Relaxed structures: GaAs

A uniaxial stress strained GaAs along [110]. Positive strain is tensile. The atoms and the rest of the lattice relaxed, so that the only stress is the imposed one.

GaAs (Pa-3), relaxed in HISS:
{"group": "Pa-3", "cell": {"a": 6.918}, "sites": [["As", "8c", 0.1424, 0.6424, 0.8576], ["Ga", "8c", 0.1578, 0.1578, 0.1578]]}

GaAs (Pa-3), -1% uniaxial strain along [110], relaxed in r2SCAN:
{"group": "P2_1/c", "cell": {"a": 6.933, "b": 6.978, "c": 6.934, "beta": 90.69}, "sites": [["As", "4e", 0.1419, 0.1421, 0.6418], ["As", "4e", 0.3572, 0.642, 0.6437], ["Ga", "4e", 0.1575, 0.657, 0.342], ["Ga", "4e", 0.343, 0.1574, 0.3435]]}

GaAs (Pa-3), -1% uniaxial strain along [110], relaxed in PBEsol:
{"group": "P2_1/c", "cell": {"a": 6.9, "b": 6.946, "c": 6.9, "beta": 90.7}, "sites": [["As", "4e", 0.1393, 0.1395, 0.6391], ["As", "4e", 0.3599, 0.6391, 0.6411], ["Ga", "4e", 0.1582, 0.6577, 0.3411], ["Ga", "4e", 0.3424, 0.1581, 0.343]]}

GaAs (Pa-3), -1% uniaxial strain along [110], relaxed in HISS:
{"group": "P2_1/c", "cell": {"a": 6.889, "b": 6.928, "c": 6.889, "beta": 90.68}, "sites": [["As", "4e", 0.142, 0.1422, 0.6419], ["As", "4e", 0.3572, 0.642, 0.6434], ["Ga", "4e", 0.1575, 0.6574, 0.3418], ["Ga", "4e", 0.3426, 0.1582, 0.3431]]}

GaAs (Pa-3), -1% uniaxial strain along [110], relaxed in HSE06:
{"group": "P2_1/c", "cell": {"a": 6.936, "b": 6.981, "c": 6.936, "beta": 90.71}, "sites": [["As", "4e", 0.1412, 0.1414, 0.641], ["As", "4e", 0.3579, 0.6412, 0.643], ["Ga", "4e", 0.1578, 0.6573, 0.3415], ["Ga", "4e", 0.3426, 0.1579, 0.3431]]}

GaAs (Pa-3), +1% uniaxial strain along [110], relaxed in r2SCAN:
{"group": "P2_1/c", "cell": {"a": 6.99, "b": 6.945, "c": 6.991, "beta": 90.67}, "sites": [["As", "4e", 0.143, 0.6428, 0.8569], ["As", "4e", 0.3579, 0.1429, 0.8587], ["Ga", "4e", 0.1574, 0.1579, 0.1569], ["Ga", "4e", 0.3423, 0.6573, 0.1582]]}

GaAs (Pa-3), +1% uniaxial strain along [110], relaxed in PBEsol:
{"group": "P2_1/c", "cell": {"a": 6.956, "b": 6.908, "c": 6.956, "beta": 90.67}, "sites": [["As", "4e", 0.1403, 0.6398, 0.8597], ["As", "4e", 0.3605, 0.1402, 0.8614], ["Ga", "4e", 0.158, 0.1587, 0.1572], ["Ga", "4e", 0.3416, 0.6583, 0.159]]}

GaAs (Pa-3), +1% uniaxial strain along [110], relaxed in HISS:
{"group": "P2_1/c", "cell": {"a": 6.947, "b": 6.906, "c": 6.947, "beta": 90.66}, "sites": [["As", "4e", 0.1429, 0.6427, 0.8569], ["As", "4e", 0.3579, 0.1429, 0.8585], ["Ga", "4e", 0.158, 0.1583, 0.1575], ["Ga", "4e", 0.3418, 0.6576, 0.1586]]}

GaAs (Pa-3), +1% uniaxial strain along [110], relaxed in HSE06:
{"group": "P2_1/c", "cell": {"a": 6.992, "b": 6.948, "c": 6.995, "beta": 90.63}, "sites": [["As", "4e", 0.1422, 0.642, 0.8578], ["As", "4e", 0.3586, 0.1421, 0.8594], ["Ga", "4e", 0.1579, 0.1584, 0.1573], ["Ga", "4e", 0.3419, 0.6578, 0.1585]]}

GaAs (Pa-3), +2% uniaxial strain along [110], relaxed in r2SCAN:
{"group": "P2_1/c", "cell": {"a": 7.019, "b": 6.931, "c": 7.02, "beta": 91.33}, "sites": [["As", "4e", 0.1435, 0.6431, 0.8563], ["As", "4e", 0.3583, 0.1433, 0.8596], ["Ga", "4e", 0.1574, 0.1583, 0.1565], ["Ga", "4e", 0.3419, 0.6572, 0.1589]]}

GaAs (Pa-3), +2% uniaxial strain along [110], relaxed in PBEsol:
{"group": "P2_1/c", "cell": {"a": 6.985, "b": 6.89, "c": 6.983, "beta": 91.34}, "sites": [["As", "4e", 0.1407, 0.6399, 0.8592], ["As", "4e", 0.3609, 0.1406, 0.8624], ["Ga", "4e", 0.158, 0.1593, 0.1565], ["Ga", "4e", 0.3411, 0.6584, 0.1599]]}

GaAs (Pa-3), +2% uniaxial strain along [110], relaxed in HISS:
{"group": "P2_1/c", "cell": {"a": 6.977, "b": 6.894, "c": 6.975, "beta": 91.33}, "sites": [["As", "4e", 0.1433, 0.6431, 0.8562], ["As", "4e", 0.3583, 0.1433, 0.8595], ["Ga", "4e", 0.158, 0.1586, 0.1572], ["Ga", "4e", 0.3415, 0.6574, 0.1594]]}

GaAs (Pa-3), +2% uniaxial strain along [110], relaxed in HSE06:
{"group": "P2_1/c", "cell": {"a": 7.022, "b": 6.934, "c": 7.023, "beta": 91.3}, "sites": [["As", "4e", 0.1427, 0.6423, 0.8571], ["As", "4e", 0.359, 0.1426, 0.8604], ["Ga", "4e", 0.1579, 0.1588, 0.1568], ["Ga", "4e", 0.3415, 0.6577, 0.1593]]}

GaAs (Pa-3), +2% uniaxial strain along [110], other dimensions held, relaxed in r2SCAN:
{"group": "P2_1/c", "cell": {"a": 7.031, "b": 6.962, "c": 7.031, "beta": 91.13}, "sites": [["As", "4e", 0.1434, 0.6432, 0.8563], ["As", "4e", 0.3582, 0.1432, 0.8592], ["Ga", "4e", 0.1577, 0.1584, 0.157], ["Ga", "4e", 0.3417, 0.6575, 0.1589]]}

GaAs (Pa-3), +2% uniaxial strain along [110], other dimensions held, relaxed in PBEsol:
{"group": "P2_1/c", "cell": {"a": 6.997, "b": 6.927, "c": 6.997, "beta": 91.13}, "sites": [["As", "4e", 0.1407, 0.64, 0.8592], ["As", "4e", 0.3607, 0.1404, 0.8619], ["Ga", "4e", 0.1583, 0.1595, 0.1572], ["Ga", "4e", 0.341, 0.6587, 0.16]]}

GaAs (Pa-3), +2% uniaxial strain along [110], other dimensions held, relaxed in HISS:
{"group": "P2_1/c", "cell": {"a": 6.987, "b": 6.918, "c": 6.987, "beta": 91.13}, "sites": [["As", "4e", 0.1433, 0.6432, 0.8563], ["As", "4e", 0.3581, 0.1432, 0.8591], ["Ga", "4e", 0.1582, 0.1586, 0.1576], ["Ga", "4e", 0.3414, 0.6576, 0.1594]]}

GaAs (Pa-3), +2% uniaxial strain along [110], other dimensions held, relaxed in HSE06:
{"group": "P2_1/c", "cell": {"a": 7.033, "b": 6.963, "c": 7.033, "beta": 91.13}, "sites": [["As", "4e", 0.1427, 0.6423, 0.8571], ["As", "4e", 0.3588, 0.1425, 0.86], ["Ga", "4e", 0.1581, 0.159, 0.1573], ["Ga", "4e", 0.3414, 0.658, 0.1593]]}
